Relaxed structures: InGa3As4

In InGa3As4, every Ga atom was replaced by B or Al. Each began in the structure of InGa3As4, and the atoms and the lattice relaxed within its symmetry.

Al3InAs4 (P-43m), held on the lattice of InGa3As4, relaxed in r2SCAN:
{"group": "P-43m", "cell": {"a": 5.779}, "sites": [["Al", "3d", 0, 0, 0.5], ["As", "4e", 0.2395, 0.2395, 0.2395], ["In", "1b", 0.5, 0.5, 0.5]]}
